Relaxed structures: Ge3Si3C4

In Ge3Si3C4, one Ge atom in 15 (site 1 of 3) was replaced by P, Ga or In. All runs used one cell of 50 atoms, in which the atoms and the lattice relaxed.

Ge3Si3C4 (started in Imm2), relaxed in HSE06:
{"group": "C2", "cell": {"a": 4.652, "b": 23.695, "c": 3.272, "beta": 134.69}, "sites": [["C", "2a", 0, 0.7985, 0], ["C", "2b", 0, 0.1466, 0.5], ["C", "2b", 0, 0.5512, 0.5], ["C", "2b", 0, 0.9564, 0.5], ["Ge", "2a", 0, 0.0039, 0], ["Ge", "2a", 0, 0.4094, 0], ["Ge", "2a", 0, 0.5989, 0], ["Si", "2a", 0, 0.1898, 0], ["Si", "2b", 0, 0.3403, 0.5], ["Si", "2b", 0, 0.755, 0.5]]}

P substituting for Ge (site 1 of 3) in Ge3Si3C4 (Imm2), 1 in 15, relaxed in r2SCAN:
50
Lattice="6.5263 3.2956 0 3.2616 -6.5883 0 4.8939 -1.6463 -11.8593" pbc="T T T"
Ge 11.432 -4.955 -11.792
Ge 8.144 -4.925 -11.792
Ge 11.398 -1.654 -11.756
Ge 4.916 -1.638 -11.756
P 8.157 -1.646 -11.759
C 8.155 -3.179 -10.72
C 8.159 -0.113 -10.72
C 8.153 -6.567 -10.65
C 11.422 -3.313 -10.65
C 11.42 0.002 -10.648
Ge 6.521 -3.271 -9.519
Ge 9.795 -3.275 -9.525
Ge 13.051 -3.292 -9.516
Ge 6.519 -0.017 -9.525
Ge 9.793 -0.021 -9.519
C 6.539 -4.931 -8.402
C 9.788 -4.94 -8.418
C 6.52 -1.643 -8.378
C 9.793 -1.648 -8.378
C 9.775 1.64 -8.402
Si 8.163 -4.94 -7.372
Si 11.412 -4.939 -7.372
Si 4.881 -1.651 -7.363
Si 8.157 -1.646 -7.353
Si 11.433 -1.641 -7.363
Si 4.894 -3.294 -5.799
Si 8.155 -3.297 -5.795
Si 11.419 -3.298 -5.801
Si 4.895 0.006 -5.801
Si 8.158 0.006 -5.795
C 6.524 -6.588 -4.779
C 6.518 -3.277 -4.772
C 9.783 -3.301 -4.768
C 6.53 0.009 -4.768
C 9.795 -0.014 -4.772
Si 6.531 -4.933 -3.81
Si 3.256 -1.654 -3.81
Si 9.803 -1.663 -3.783
Si 6.51 -1.628 -3.783
Si 6.526 1.648 -3.771
Ge 8.157 -1.646 -2.162
Ge 4.922 -4.946 -2.134
Ge 1.652 -1.636 -2.133
Ge 4.865 -1.641 -2.134
Ge 4.874 1.637 -2.133
C 4.894 -3.294 -1.029
C 8.185 -3.291 -1.036
C 8.128 0 -1.036
C 1.753 0.004 -0.942
C 4.773 -0.003 -0.942

P substituting for Ge (site 1 of 3) in Ge3Si3C4 (Imm2), 1 in 15, relaxed in PBEsol (doubtful: it relaxed to a cell whose proportions differ from the given one's by over 8%):
50
Lattice="6.4561 3.2734 0 3.223 -6.5367 0 4.8395 -1.6317 -11.9909" pbc="T T T"
Ge 8.05 -4.881 -11.909
Ge 11.306 -4.915 -11.909
Ge 4.862 -1.62 -11.873
P 8.067 -1.63 -11.867
Ge 11.271 -1.639 -11.873
C 8.059 -6.51 -10.764
C 11.297 -3.286 -10.764
C 8.064 -3.151 -10.835
C 8.069 -0.108 -10.835
C 11.295 0.007 -10.765
Ge 12.906 -3.261 -9.62
Ge 6.45 -3.244 -9.629
Ge 9.684 -3.246 -9.634
Ge 6.449 -0.013 -9.634
Ge 9.683 -0.015 -9.629
C 6.465 -4.89 -8.498
C 9.678 -4.898 -8.515
C 6.448 -1.628 -8.476
C 9.685 -1.631 -8.476
C 9.668 1.63 -8.498
Si 8.073 -4.9 -7.47
Si 11.283 -4.896 -7.47
Si 4.824 -1.638 -7.464
Si 8.067 -1.63 -7.453
Si 11.309 -1.621 -7.464
Si 11.292 -3.265 -5.857
Si 4.841 0.006 -5.857
Si 4.839 -3.266 -5.85
Si 8.066 -3.27 -5.847
Si 8.067 0.011 -5.847
C 6.45 -6.535 -4.84
C 9.678 -3.266 -4.829
C 6.447 -3.249 -4.827
C 6.455 0.007 -4.829
C 9.686 -0.01 -4.827
Si 6.475 -4.895 -3.882
Si 3.202 -1.637 -3.882
Si 6.455 1.639 -3.854
Si 6.423 -1.614 -3.85
Si 9.71 -1.645 -3.85
Ge 8.067 -1.63 -2.173
Ge 4.88 -4.91 -2.136
Ge 1.622 -1.613 -2.131
Ge 4.797 -1.622 -2.136
Ge 4.832 1.617 -2.131
C 4.839 -3.266 -1.034
C 8.097 -3.262 -1.043
C 8.036 0.003 -1.043
C 1.736 0.007 -0.935
C 4.718 -0.003 -0.935

P substituting for Ge (site 1 of 3) in Ge3Si3C4 (Imm2), 1 in 15, relaxed in HSE06:
50
Lattice="6.5216 3.2989 0 3.2573 -6.5909 0 4.8894 -1.646 -11.8136" pbc="T T T"
Ge 11.42 -4.956 -11.746
Ge 8.136 -4.924 -11.746
Ge 11.387 -1.652 -11.71
Ge 4.912 -1.638 -11.71
P 8.15 -1.645 -11.714
C 8.147 -3.177 -10.68
C 8.152 -0.113 -10.68
C 8.146 -6.567 -10.61
C 11.411 -3.313 -10.61
C 11.41 0.005 -10.608
Ge 6.514 -3.271 -9.481
Ge 9.786 -3.273 -9.487
Ge 13.039 -3.291 -9.478
Ge 6.514 -0.016 -9.487
Ge 9.785 -0.018 -9.481
C 6.532 -4.933 -8.374
C 9.778 -4.94 -8.39
C 9.767 1.644 -8.374
C 6.515 -1.643 -8.349
C 9.785 -1.646 -8.349
Si 8.155 -4.941 -7.341
Si 11.402 -4.939 -7.341
Si 4.876 -1.65 -7.332
Si 8.15 -1.645 -7.322
Si 11.423 -1.639 -7.332
Si 4.889 -3.294 -5.783
Si 8.148 -3.296 -5.778
Si 11.407 -3.296 -5.784
Si 4.892 0.007 -5.784
Si 8.152 0.006 -5.778
C 6.517 -6.59 -4.762
C 6.511 -3.275 -4.753
C 9.788 -0.014 -4.753
C 9.773 -3.302 -4.746
C 6.526 0.013 -4.746
Si 6.523 -4.934 -3.798
Si 3.254 -1.655 -3.798
Si 9.791 -1.662 -3.765
Si 6.508 -1.627 -3.765
Si 6.521 1.651 -3.749
Ge 4.917 -4.948 -2.124
Ge 1.652 -1.636 -2.121
Ge 4.86 -1.64 -2.124
Ge 8.15 -1.645 -2.147
Ge 4.868 1.639 -2.121
C 4.889 -3.294 -1.026
C 8.178 -3.292 -1.03
C 8.121 0.003 -1.03
C 1.754 0.004 -0.938
C 4.766 -0.002 -0.938

Ga substituting for Ge (site 1 of 3) in Ge3Si3C4 (Imm2), 1 in 15, relaxed in r2SCAN:
50
Lattice="6.4948 3.2989 0 3.248 -6.5988 0 4.8714 -1.65 -11.9854" pbc="T T T"
Ge 11.362 -4.953 -11.864
Ge 8.124 -4.946 -11.864
Ge 4.875 -1.653 -11.89
Ga 8.119 -1.65 -11.878
Ge 11.363 -1.647 -11.89
C 8.121 -6.61 -10.757
C 11.365 -3.289 -10.757
C 11.366 -0.001 -10.759
C 8.12 -3.336 -10.736
C 8.118 0.035 -10.736
Ge 9.756 -6.594 -9.623
Ge 6.506 -3.307 -9.628
Ge 9.73 -3.305 -9.623
Ge 12.99 -3.3 -9.62
Ge 9.732 0.007 -9.628
C 6.489 -4.953 -8.463
C 9.743 -4.95 -8.456
C 6.497 -1.652 -8.474
C 9.74 -1.648 -8.474
C 9.749 1.652 -8.463
Si 8.119 -1.65 -7.456
Si 11.361 -1.652 -7.453
Si 4.877 -1.648 -7.453
Si 11.369 -4.95 -7.449
Si 8.117 -4.949 -7.449
Si 4.872 -3.3 -5.874
Si 8.12 -3.299 -5.876
Si 11.367 -3.298 -5.875
Si 4.871 -0.002 -5.875
Si 8.118 -0.001 -5.876
C 6.495 -6.599 -4.832
C 6.498 -3.306 -4.835
C 9.746 -3.296 -4.837
C 6.492 -0.005 -4.837
C 9.739 0.006 -4.835
Si 6.493 -1.658 -3.851
Si 9.745 -1.643 -3.851
Si 6.495 1.649 -3.857
Si 6.497 -4.952 -3.84
Si 3.246 -1.648 -3.84
Ge 4.865 -4.956 -2.143
Ge 8.119 -1.65 -2.146
Ge 1.615 -1.642 -2.144
Ge 4.878 -1.643 -2.143
Ge 4.88 1.641 -2.144
C 1.586 0 -1.065
C 4.909 0 -1.065
C 4.871 -3.3 -1.037
C 8.107 -3.301 -1.036
C 8.131 0.001 -1.036

Ga substituting for Ge (site 1 of 3) in Ge3Si3C4 (Imm2), 1 in 15, relaxed in PBEsol (doubtful: it relaxed to a cell whose proportions differ from the given one's by over 8%):
50
Lattice="6.4696 3.2806 0 3.2347 -6.5609 0 4.8521 -1.6402 -12.0372" pbc="T T T"
Ge 8.092 -4.918 -11.916
Ge 11.317 -4.924 -11.916
Ge 4.856 -1.643 -11.94
Ga 8.087 -1.64 -11.928
Ge 11.318 -1.637 -11.94
C 8.088 -6.571 -10.803
C 8.088 -3.314 -10.784
C 11.32 -3.27 -10.803
C 8.086 0.034 -10.784
C 11.322 0 -10.806
Ge 9.716 -6.555 -9.668
Ge 6.479 -3.287 -9.673
Ge 9.692 -3.286 -9.668
Ge 12.939 -3.28 -9.664
Ge 9.694 0.007 -9.673
C 6.463 -4.924 -8.505
C 9.704 -4.921 -8.497
C 6.471 -1.642 -8.516
C 9.702 -1.638 -8.516
C 9.711 1.643 -8.505
Si 8.085 -4.92 -7.494
Si 11.324 -4.921 -7.494
Si 4.858 -1.639 -7.499
Si 8.087 -1.64 -7.502
Si 11.315 -1.642 -7.499
Si 4.852 -3.28 -5.881
Si 8.088 -3.279 -5.883
Si 11.323 -3.278 -5.882
Si 4.851 -0.003 -5.882
Si 8.086 -0.002 -5.883
C 6.469 -6.561 -4.851
C 6.473 -3.287 -4.856
C 9.707 -3.275 -4.857
C 6.467 -0.005 -4.857
C 9.701 0.007 -4.856
Si 6.477 -4.922 -3.869
Si 3.227 -1.639 -3.869
Si 6.462 -1.648 -3.877
Si 9.712 -1.632 -3.877
Si 6.47 1.64 -3.888
Ge 8.087 -1.64 -2.151
Ge 4.852 -4.927 -2.146
Ge 1.604 -1.634 -2.144
Ge 4.853 -1.634 -2.146
Ge 4.865 1.634 -2.144
C 1.582 0 -1.064
C 4.887 0 -1.064
C 4.852 -3.28 -1.037
C 8.075 -3.281 -1.035
C 8.099 0 -1.035

Ga substituting for Ge (site 1 of 3) in Ge3Si3C4 (Imm2), 1 in 15, relaxed in HSE06:
50
Lattice="6.4746 3.3102 0 3.2377 -6.6211 0 4.8562 -1.6555 -11.944" pbc="T T T"
Ge 8.099 -4.965 -11.817
Ge 11.326 -4.968 -11.817
Ge 4.859 -1.659 -11.842
Ga 8.094 -1.656 -11.83
Ge 11.328 -1.653 -11.842
C 8.095 -6.633 -10.72
C 8.095 -3.351 -10.698
C 11.33 -3.3 -10.72
C 8.093 0.04 -10.698
C 11.331 -0.001 -10.722
Ge 9.724 -6.616 -9.583
Ge 6.485 -3.319 -9.588
Ge 9.7 -3.317 -9.583
Ge 12.95 -3.311 -9.58
Ge 9.702 0.007 -9.588
C 6.468 -4.969 -8.439
C 9.712 -4.966 -8.431
C 6.477 -1.658 -8.45
C 9.71 -1.654 -8.45
C 9.719 1.658 -8.439
Si 8.091 -4.966 -7.415
Si 11.333 -4.967 -7.415
Si 4.863 -1.654 -7.419
Si 8.094 -1.656 -7.421
Si 11.324 -1.657 -7.419
Si 4.856 -3.311 -5.872
Si 8.095 -3.311 -5.873
Si 11.332 -3.309 -5.873
Si 4.856 -0.002 -5.873
Si 8.093 -0.001 -5.873
C 6.475 -6.621 -4.814
C 6.478 -3.317 -4.817
C 9.715 -3.307 -4.819
C 6.472 -0.005 -4.819
C 9.709 0.005 -4.817
Si 6.479 -4.968 -3.833
Si 3.234 -1.654 -3.833
Si 6.471 -1.663 -3.842
Si 9.716 -1.648 -3.842
Si 6.475 1.655 -3.85
Ge 4.852 -4.973 -2.129
Ge 8.094 -1.656 -2.132
Ge 1.608 -1.648 -2.128
Ge 4.861 -1.649 -2.129
Ge 4.866 1.648 -2.128
C 1.578 0 -1.066
C 4.897 0 -1.066
C 4.856 -3.311 -1.036
C 8.081 -3.311 -1.035
C 8.106 0 -1.035

In substituting for Ge (site 1 of 3) in Ge3Si3C4 (Imm2), 1 in 15, relaxed in r2SCAN:
50
Lattice="6.5298 3.3146 0 3.2651 -6.6296 0 4.8974 -1.6575 -12.0114" pbc="T T T"
Ge 8.177 -4.998 -11.884
Ge 11.413 -4.947 -11.884
Ge 4.872 -1.669 -11.921
In 8.162 -1.658 -11.915
Ge 11.453 -1.647 -11.921
C 8.166 -6.66 -10.777
C 11.424 -3.285 -10.777
C 11.427 0 -10.781
C 8.165 -3.459 -10.683
C 8.16 0.144 -10.683
Ge 9.799 -6.609 -9.617
Ge 6.531 -3.343 -9.626
Ge 9.791 -3.336 -9.617
Ge 13.06 -3.315 -9.633
Ge 9.793 0.027 -9.626
C 6.513 -4.985 -8.462
C 6.535 -1.662 -8.489
C 9.79 -1.653 -8.489
C 9.812 1.67 -8.462
C 9.795 -4.972 -8.439
Si 8.155 -4.971 -7.45
Si 11.435 -4.974 -7.45
Si 4.911 -1.651 -7.459
Si 8.162 -1.658 -7.47
Si 11.414 -1.664 -7.459
Si 4.897 -3.315 -5.888
Si 8.163 -3.313 -5.893
Si 11.429 -3.311 -5.887
Si 4.896 -0.004 -5.887
Si 8.161 -0.002 -5.893
C 6.538 -3.333 -4.852
C 9.801 -3.305 -4.858
C 6.524 -0.01 -4.858
C 9.787 0.018 -4.852
C 6.53 -6.63 -4.841
Si 6.55 -1.676 -3.875
Si 9.774 -1.639 -3.875
Si 6.53 1.657 -3.892
Si 6.53 -4.979 -3.841
Si 3.265 -1.651 -3.841
Ge 4.861 -4.965 -2.18
Ge 1.603 -1.666 -2.18
Ge 4.934 -1.665 -2.18
Ge 4.927 1.666 -2.18
Ge 8.162 -1.658 -2.147
C 1.473 -0.002 -1.16
C 5.057 0.001 -1.16
C 4.897 -3.315 -1.042
C 8.126 -3.318 -1.037
C 8.198 0.003 -1.037

In substituting for Ge (site 1 of 3) in Ge3Si3C4 (Imm2), 1 in 15, relaxed in PBEsol (doubtful: it relaxed to a cell whose proportions differ from the given one's by over 8%):
50
Lattice="6.4977 3.2958 0 3.2488 -6.5915 0 4.8732 -1.6478 -12.0677" pbc="T T T"
Ge 4.849 -1.659 -11.972
In 8.122 -1.648 -11.97
Ge 11.395 -1.636 -11.972
Ge 8.137 -4.969 -11.937
Ge 11.355 -4.918 -11.937
C 8.126 -6.622 -10.827
C 11.367 -3.265 -10.827
C 11.371 0 -10.83
C 8.125 -3.435 -10.734
C 8.119 0.139 -10.734
Ge 9.748 -6.572 -9.664
Ge 6.497 -3.322 -9.673
Ge 9.745 -3.316 -9.664
Ge 12.995 -3.296 -9.681
Ge 9.747 0.026 -9.673
C 6.481 -4.957 -8.506
C 9.746 -4.944 -8.483
C 6.502 -1.652 -8.534
C 9.742 -1.644 -8.534
C 9.763 1.662 -8.506
Si 8.113 -4.941 -7.498
Si 11.379 -4.946 -7.498
Si 11.357 -1.655 -7.506
Si 4.887 -1.64 -7.506
Si 8.122 -1.648 -7.519
Si 4.873 -3.296 -5.899
Si 8.123 -3.291 -5.904
Si 11.373 -3.293 -5.896
Si 4.871 -0.003 -5.896
Si 8.121 -0.004 -5.904
C 6.498 -6.591 -4.863
C 6.505 -3.315 -4.877
C 9.752 -3.285 -4.881
C 6.492 -0.011 -4.881
C 9.739 0.02 -4.877
Si 6.495 -4.949 -3.876
Si 6.52 -1.667 -3.91
Si 3.251 -1.642 -3.876
Si 9.724 -1.628 -3.91
Si 6.498 1.648 -3.926
Ge 4.834 -4.934 -2.182
Ge 1.594 -1.66 -2.181
Ge 4.912 -1.658 -2.182
Ge 4.903 1.66 -2.181
Ge 8.122 -1.648 -2.145
C 1.468 -0.002 -1.16
C 5.029 0.002 -1.16
C 4.873 -3.296 -1.04
C 8.086 -3.3 -1.034
C 8.158 0.004 -1.034

In substituting for Ge (site 1 of 3) in Ge3Si3C4 (Imm2), 1 in 15, relaxed in HSE06:
50
Lattice="6.5154 3.3249 0 3.2577 -6.6497 0 4.8865 -1.6624 -11.9594" pbc="T T T"
Ge 4.861 -1.673 -11.865
In 8.144 -1.662 -11.854
Ge 11.427 -1.652 -11.865
Ge 8.158 -5.015 -11.829
Ge 11.388 -4.96 -11.829
C 8.147 -6.68 -10.731
C 11.399 -3.294 -10.731
C 11.402 0 -10.736
C 8.147 -3.469 -10.64
C 8.142 0.144 -10.64
Ge 9.776 -6.629 -9.57
Ge 6.516 -3.352 -9.579
Ge 9.77 -3.346 -9.57
Ge 13.031 -3.325 -9.586
Ge 9.772 0.028 -9.579
C 6.521 -1.666 -8.456
C 9.767 -1.658 -8.456
C 6.497 -5 -8.429
C 9.773 -4.987 -8.407
C 9.791 1.675 -8.429
Si 8.136 -4.985 -7.411
Si 11.41 -4.989 -7.411
Si 4.901 -1.657 -7.418
Si 8.144 -1.662 -7.428
Si 11.388 -1.668 -7.418
Si 4.887 -3.325 -5.878
Si 8.145 -3.324 -5.883
Si 11.404 -3.322 -5.878
Si 4.885 -0.003 -5.878
Si 8.144 -0.001 -5.883
C 6.515 -6.65 -4.819
C 6.524 -3.341 -4.829
C 9.779 -3.314 -4.836
C 6.51 -0.011 -4.836
C 9.765 0.016 -4.829
Si 6.528 -1.68 -3.86
Si 9.76 -1.644 -3.86
Si 6.515 1.662 -3.879
Si 6.519 -4.993 -3.827
Si 3.254 -1.656 -3.827
Ge 4.855 -4.98 -2.163
Ge 1.598 -1.671 -2.163
Ge 4.918 -1.669 -2.163
Ge 4.917 1.671 -2.163
Ge 8.144 -1.662 -2.139
C 1.472 -0.002 -1.155
C 5.044 0.002 -1.155
C 4.887 -3.325 -1.04
C 8.109 -3.326 -1.038
C 8.179 0.001 -1.038
